Relaxed structures: NbPt7

In NbPt7, a fraction x of the Nb atoms was replaced by Cr. Every composition used one cell of 16 atoms with 2 of these sites, and the atoms and the lattice relaxed.

NbPt7 (P-1), relaxed in PBEsol:
{"group": "P-1", "cell": {"a": 3.904, "b": 4.827, "c": 7.37, "alpha": 89.94, "beta": 74.64, "gamma": 66.15}, "sites": [["Nb", "1a", 0, 0, 0], ["Pt", "1h", 0.5, 0.5, 0.5], ["Pt", "2i", 0.1215, 0.131, 0.6261], ["Pt", "2i", 0.2593, 0.239, 0.2428], ["Pt", "2i", 0.3747, 0.3746, 0.8757]]}

NbPt7 (P-1), relaxed in r2SCAN:
{"group": "P-1", "cell": {"a": 3.92, "b": 4.859, "c": 7.414, "alpha": 77.78, "beta": 74.68, "gamma": 66.22}, "sites": [["Nb", "1a", 0, 0, 0], ["Pt", "1g", 0, 0.5, 0.5], ["Pt", "2i", 0.2501, 0.3753, 0.1242], ["Pt", "2i", 0.253, 0.8677, 0.6261], ["Pt", "2i", 0.4973, 0.7629, 0.242]]}

CrPt7 (P-1), spin-polarized, relaxed in PBEsol:
{"group": "P-1", "cell": {"a": 3.869, "b": 4.763, "c": 7.282, "alpha": 77.54, "beta": 74.6, "gamma": 66.05}, "sites": [["Cr", "1a", 0, 0, 0], ["Pt", "1g", 0, 0.5, 0.5], ["Pt", "2i", 0.249, 0.3797, 0.122], ["Pt", "2i", 0.25, 0.8705, 0.6297], ["Pt", "2i", 0.4979, 0.7645, 0.2396]]}

CrPt7 (P-1), spin-polarized, relaxed in r2SCAN:
{"group": "P-1", "cell": {"a": 3.916, "b": 4.802, "c": 7.335, "alpha": 89.93, "beta": 74.52, "gamma": 65.94}, "sites": [["Cr", "1a", 0, 0, 0], ["Pt", "1h", 0.5, 0.5, 0.5], ["Pt", "2i", 0.1212, 0.1286, 0.6289], ["Pt", "2i", 0.2615, 0.2362, 0.2402], ["Pt", "2i", 0.3704, 0.3834, 0.8759]]}
